Relaxed structures: HfNbIn

Films of HfNbIn with (110) faces were cut to different thicknesses. Each has the bulk's composition, and bare surfaces. The in-plane lattice was held at the bulk's, and all atoms relaxed.

HfNbIn (I4mm), relaxed in PBEsol:
{"group": "I4mm", "cell": {"a": 3.545, "c": 9.504}, "sites": [["Hf", "2a", 0, 0, 0.9993], ["In", "2a", 0, 0, 0.3222], ["Nb", "2a", 0, 0, 0.659]]}

HfNbIn (I4mm), relaxed in r2SCAN+D3(BJ):
{"group": "I4mm", "cell": {"a": 3.549, "c": 9.581}, "sites": [["Hf", "2a", 0, 0, 0.9991], ["In", "2a", 0, 0, 0.3222], ["Nb", "2a", 0, 0, 0.6594]]}

The (110) surface of HfNbIn (I4mm), 7.5 Å film, relaxed in r2SCAN:
9
Lattice="5.4388 0.0186 0 -2.353 4.4601 0 0 0 18.0141" pbc="T T F"
In 1.496 0.789 6.17
Hf 4.243 2.238 6.591
Nb 1.768 3.783 6.582
Hf 0.061 0.032 9.007
Nb 2.836 1.496 9.007
In 0.368 3.045 9.007
Hf 4.243 2.238 11.423
Nb 1.768 3.783 11.432
In 1.496 0.789 11.844

The (110) surface of HfNbIn (I4mm), 7.5 Å film, relaxed in PBEsol:
9
Lattice="5.3729 0 0 -2.3396 4.4347 0 0 0 18.0141" pbc="T T F"
In 1.476 0.779 6.184
Hf 4.187 2.209 6.597
Nb 1.733 3.749 6.619
Hf 0.06 0.031 9.007
Nb 2.801 1.478 9.007
In 0.341 3.014 9.007
Hf 4.187 2.209 11.418
Nb 1.733 3.749 11.395
In 1.476 0.779 11.83

The (110) surface of HfNbIn (I4mm), 7.5 Å film, relaxed in r2SCAN+D3(BJ):
9
Lattice="5.4083 0.0157 0 -2.3421 4.4394 0 0 0 18.0141" pbc="T T F"
In 1.487 0.784 6.165
Hf 4.223 2.228 6.586
Nb 1.752 3.762 6.584
Hf 0.063 0.033 9.007
Nb 2.82 1.488 9.007
In 0.36 3.028 9.007
Hf 4.223 2.228 11.428
Nb 1.752 3.762 11.43
In 1.487 0.784 11.849

The (110) surface of HfNbIn (I4mm), 12.5 Å film, relaxed in r2SCAN:
15
Lattice="5.4388 0.0186 0 -2.353 4.4601 0 0 0 23.0281" pbc="T T F"
In 1.506 0.794 6.135
Hf -1.149 2.245 6.548
Nb 1.757 3.777 6.616
Nb 2.871 1.514 8.912
Hf 0.02 0.011 8.988
In 0.336 3.028 9.044
In 1.52 0.802 11.514
Hf 4.24 2.237 11.514
Nb 1.725 3.761 11.514
Hf 0.02 0.011 14.04
In 0.336 3.028 13.984
Nb 2.871 1.514 14.116
Nb 1.757 3.777 16.412
Hf -1.149 2.245 16.48
In 1.506 0.794 16.893

The (110) surface of HfNbIn (I4mm), 12.5 Å film, relaxed in PBEsol:
15
Lattice="5.3729 0 0 -2.3396 4.4347 0 0 0 23.0281" pbc="T T F"
In 1.485 0.784 6.173
Hf -1.136 2.235 6.57
Nb 1.719 3.741 6.656
Nb 2.838 1.497 8.919
Hf 0.017 0.009 9.005
In 0.316 3.001 9.057
In 1.498 0.79 11.514
Hf 4.179 2.205 11.514
Nb 1.689 3.726 11.514
Hf 0.017 0.009 14.023
In 0.316 3.001 13.971
Nb 2.838 1.497 14.109
Nb 1.719 3.741 16.372
Hf -1.136 2.235 16.458
In 1.485 0.784 16.855

The (110) surface of HfNbIn (I4mm), 12.5 Å film, relaxed in r2SCAN+D3(BJ):
15
Lattice="5.4083 0.0157 0 -2.3421 4.4394 0 0 0 23.0281" pbc="T T F"
In 1.497 0.79 6.141
Hf -1.142 2.235 6.555
Nb 1.74 3.756 6.619
Nb 2.852 1.505 8.925
Hf 0.024 0.013 8.992
In 0.332 3.013 9.048
In 1.509 0.796 11.514
Hf 4.221 2.227 11.514
Nb 1.711 3.74 11.514
Hf 0.024 0.013 14.036
In 0.332 3.013 13.98
Nb 2.852 1.505 14.104
Nb 1.74 3.756 16.409
Hf -1.142 2.235 16.473
In 1.497 0.79 16.887

The (110) surface of HfNbIn (I4mm), 17.5 Å film, relaxed in r2SCAN:
21
Lattice="5.4388 0.0186 0 -2.353 4.4601 0 0 0 28.0422" pbc="T T F"
In 1.506 0.795 6.122
Hf -1.15 2.244 6.533
Nb 1.756 3.777 6.602
Nb 2.876 1.517 8.9
Hf 0.026 0.014 8.97
In 0.341 3.031 9.035
In 1.517 0.8 11.485
Hf 4.252 2.243 11.502
Nb 1.729 3.763 11.518
Nb 2.896 1.528 14.021
In 0.332 3.026 14.021
Hf 3.083 4.477 14.021
Hf 4.252 2.243 16.54
Nb 1.729 3.763 16.524
In 1.517 0.8 16.557
In 0.341 3.031 19.007
Hf 0.026 0.014 19.072
Nb 2.876 1.517 19.142
Nb 1.756 3.777 21.44
Hf -1.15 2.244 21.509
In 1.506 0.795 21.92

The (110) surface of HfNbIn (I4mm), 17.5 Å film, relaxed in PBEsol:
21
Lattice="5.3729 0 0 -2.3396 4.4347 0 0 0 28.0422" pbc="T T F"
In 1.486 0.784 6.177
Hf -1.139 2.234 6.57
Nb 1.719 3.741 6.653
Nb 2.842 1.499 8.928
Hf 0.024 0.013 9.001
In 0.321 3.004 9.059
In 1.494 0.788 11.502
Hf 4.194 2.213 11.519
Nb 1.694 3.728 11.525
Nb 2.857 1.507 14.021
In 0.317 3.002 14.021
Hf 3.03 4.433 14.021
In 1.494 0.788 16.54
Hf 4.194 2.213 16.524
Nb 1.694 3.728 16.517
Hf 0.024 0.013 19.041
In 0.321 3.004 18.983
Nb 2.842 1.499 19.115
Nb 1.719 3.741 21.389
Hf -1.139 2.234 21.472
In 1.486 0.784 21.865

The (110) surface of HfNbIn (I4mm), 17.5 Å film, relaxed in r2SCAN+D3(BJ):
21
Lattice="5.4083 0.0157 0 -2.3421 4.4394 0 0 0 28.0422" pbc="T T F"
In 1.498 0.79 6.138
Hf -1.14 2.236 6.55
Nb 1.741 3.756 6.619
Nb 2.857 1.507 8.92
Hf 0.029 0.015 8.987
In 0.336 3.015 9.051
In 1.506 0.795 11.496
Hf 4.23 2.232 11.512
Nb 1.715 3.742 11.526
Hf 0 0 14.021
Nb 2.877 1.518 14.021
In 0.327 3.01 14.021
In 1.506 0.795 16.546
Hf 4.23 2.232 16.53
Nb 1.715 3.742 16.516
In 0.336 3.015 18.991
Hf 0.029 0.015 19.056
Nb 2.857 1.507 19.122
Nb 1.741 3.756 21.423
Hf -1.14 2.236 21.492
In 1.498 0.79 21.904

The (110) surface of HfNbIn (I4mm), 22.6 Å film, relaxed in r2SCAN:
27
Lattice="5.4388 0.0186 0 -2.353 4.4601 0 0 0 33.0562" pbc="T T F"
In 1.506 0.794 6.11
Hf -1.152 2.243 6.523
Nb 1.755 3.776 6.579
Nb 2.877 1.518 8.894
Hf 0.028 0.015 8.952
In 0.344 3.032 9.017
In 1.517 0.8 11.473
Hf 4.255 2.245 11.489
Nb 1.73 3.763 11.501
Hf 0.002 0.001 14.008
Nb 2.901 1.53 14.004
In 0.336 3.028 14.01
In 1.515 0.799 16.528
Hf -1.175 2.231 16.528
Nb 1.725 3.761 16.528
Hf 0.002 0.001 19.048
In 0.336 3.028 19.046
Nb 2.901 1.53 19.053
In 1.517 0.8 21.584
Hf 4.255 2.245 21.567
Nb 1.73 3.763 21.556
In 0.344 3.032 24.039
Hf 0.028 0.015 24.104
Nb 2.877 1.518 24.162
Hf -1.152 2.243 26.533
Nb 1.755 3.776 26.477
In 1.506 0.794 26.946

The (110) surface of HfNbIn (I4mm), 22.6 Å film, relaxed in PBEsol:
27
Lattice="5.3729 0 0 -2.3396 4.4347 0 0 0 33.0562" pbc="T T F"
In 1.485 0.784 6.181
Hf -1.141 2.233 6.575
Nb 1.718 3.741 6.649
Nb 2.843 1.5 8.934
Hf 0.025 0.013 9.001
In 0.323 3.005 9.058
In 1.495 0.789 11.505
Hf 4.196 2.214 11.521
Nb 1.695 3.729 11.523
Hf 0.002 0.001 14.022
Nb 2.861 1.509 14.022
In 0.321 3.004 14.023
In 1.491 0.787 16.528
Hf -1.168 2.219 16.528
Nb 1.692 3.727 16.528
Hf 0.002 0.001 19.034
Nb 2.861 1.509 19.035
In 0.321 3.004 19.033
Hf 4.196 2.214 21.536
Nb 1.695 3.729 21.533
In 1.495 0.789 21.552
In 0.323 3.005 23.998
Hf 0.025 0.013 24.056
Nb 2.843 1.5 24.122
Nb 1.718 3.741 26.407
Hf -1.141 2.233 26.482
In 1.485 0.784 26.875

The (110) surface of HfNbIn (I4mm), 22.6 Å film, relaxed in r2SCAN+D3(BJ):
27
Lattice="5.4083 0.0157 0 -2.3421 4.4394 0 0 0 33.0562" pbc="T T F"
In 1.498 0.79 6.139
Hf -1.143 2.234 6.552
Nb 1.741 3.756 6.608
Nb 2.858 1.508 8.926
Hf 0.031 0.016 8.981
In 0.338 3.016 9.045
In 1.506 0.795 11.495
Hf 4.233 2.233 11.51
Nb 1.716 3.743 11.521
Hf 0.004 0.002 14.019
Nb 2.882 1.52 14.015
In 0.331 3.012 14.021
In 1.504 0.794 16.528
Hf -1.166 2.222 16.528
Nb 1.712 3.74 16.528
Hf 0.004 0.002 19.037
Nb 2.882 1.52 19.041
In 0.331 3.012 19.035
Hf 4.233 2.233 21.546
Nb 1.716 3.743 21.536
In 1.506 0.795 21.561
In 0.338 3.016 24.011
Hf 0.031 0.016 24.075
Nb 2.858 1.508 24.131
Nb 1.741 3.756 26.448
Hf -1.143 2.234 26.505
In 1.498 0.79 26.917
